Trigonal In2Ga4AlP7 from first principles

In2Ga4AlP7 was modelled from In2Ga4AlSb7 (R3m; itself made from GaSb by substitution) by replacing Sb by P.

Structure relaxed by r2SCAN in the program VASP. Also run on that structure: the hybrid HSE06 (VASP). Relaxed separately: PBEsol (VASP).

Computing times, on virtual CPUs of a shared Intel Xeon server
Method | k-points | One run
r2SCAN (VASP) | 7×7×7 | 2.6 min on 12 CPUs
PBEsol (VASP) | 7×7×7 | 2.9 min on 4 CPUs
HLE17 (VASP) | 7×7×7 | 12 min on 4 CPUs
HSE06 (VASP) | 4×4×4 | 32 min on 16 CPUs
One run is the wall time to compute the 14-atom cell from scratch, at fixed geometry with those k-points, plus any analysis of its bands, orbitals and charges, which differs between methods.

The formation energy's elemental references include orthorhombic P.

Trigonal, R3m (No. 160, hexagonal axes), with a = 3.947 Å, c = 67.904 Å
Al 3a (0, 0, 0.7127)
Ga 3a (0, 0, 0.9999), 3a (0, 0, 0.1437), 3a (0, 0, 0.8563), 3a (0, 0, 0.2874)
In 3a (0, 0, 0.4279), 3a (0, 0, 0.5716)
P 3a (0, 0, 0.6778), 3a (0, 0, 0.3903), 3a (0, 0, 0.1091), 3a (0, 0, 0.8214), 3a (0, 0, 0.5341), 3a (0, 0, 0.2528), 3a (0, 0, 0.9651)

Al has 4 P at 2.37 to 2.40 Å; In has 4 P at 2.48 to 2.55 Å; Ga has 4 P at 2.35 to 2.40 Å.

At 0 K, the machine-learned potential PET-OMAD-S finds no imaginary vibration in a supercell of 56 atoms.

Property | r2SCAN | HSE06 | PBEsol
Band gap (eV) | 1.54 | 2.01 | 1.07
Formation energy (eV/atom) | −0.478 | n/a | −0.343
Volume per atom (Å³) | 21.81 | n/a | 21.60
Harmonic-mean electron mass (m_e) | 0.171 | n/a | 0.108
Harmonic-mean hole mass (m_e) | 0.28 | n/a | 0.24

In r2SCAN the gap is direct; the valence edge is mainly P p; the conduction edge is mainly Ga s and P s.